Crystal record: Hf2CuNi3Al2 (P-4m2)

This crystal was built from Hf2PdNi3Al2 (P-4m2) by replacing Pd by Cu.

r2SCAN: meta-GGA DFT (our DFT code), gave the structure
HSE06: hybrid DFT (our DFT code), relaxed for itself
PBEsol: plane-wave DFT (our DFT code), relaxed for itself

Computing times, on virtual CPUs of a shared AMD EPYC server
Method | k-points | One run
r2SCAN (our DFT code) | 9×9×7 | 57 s on 1 CPU
PBEsol (our DFT code) | 9×9×7 | 65 s on 1 CPU
r2SCAN-L (VASP) | 9×9×7 | not given
r2SCAN+rVV10 (our DFT code) | 9×9×7 | 54 s on 1 CPU
HSE06 (our DFT code) | 7×7×6 | 69 s on 6 CPUs
HISS+SOC (our DFT code) | 7×7×6 | 3.4 min on 16 CPUs
One run is the wall time to compute the 8-atom cell from scratch, at fixed geometry with those k-points, plus any analysis of its bands, orbitals and charges, which differs between methods.

The properties listed below are for a state with no moment on Ni. The resistivity is only the part that phonons cause in a perfect, ordered crystal, by the Boltzmann equation with harmonic phonons and no thermal expansion. In tests, half of 74 compounds measured 1.1 to 2 times r2SCAN's value, or 1.2 to 2.1 times PBEsol's, in part from their defects. A quarter measured more, carbides often several times as much, and a few about a third less than was computed. Spin-orbit coupling is left out, and can matter with Hf: in tests with Ta, W, Re, Ir and Pt, leaving it out put the resistivity 4 to 36% low. The mean over directions is the inverse of the mean conductivity, and is near a polycrystal's value. HSE06 tends to make a metal's bands too wide and its moments too large, so a GGA is often nearer to measurement.

Tetragonal, P-4m2 (No. 115), with a = 4.290 Å, c = 6.079 Å
Al 2g (1/2, 0, 0.249)
Ni 1a (0, 0, 0), 1b (1/2, 1/2, 0), 1c (1/2, 1/2, 1/2)
Cu 1d (0, 0, 1/2)
Hf 2g (0, 1/2, 0.245)

Property | Method and value
Formation energy (eV/atom) | r2SCAN gives −0.571, HSE06 gives −0.566, PBEsol gives −0.570
Volume per atom (Å³) | r2SCAN gives 13.98, HSE06 gives 14.11, PBEsol gives 13.84
Resistivity from phonons at 300 K (mean over directions), in μΩ cm | r2SCAN gives 39.2, PBEsol gives 37.6
Bulk modulus (GPa) | PBEsol gives 167

It has no band gap in r2SCAN, and the states at the Fermi level are mainly Ni d and Hf d. It has none in HSE06 or HISS+SOC either.

At 0 K, r2SCAN finds no imaginary vibration in a supercell of 144 atoms.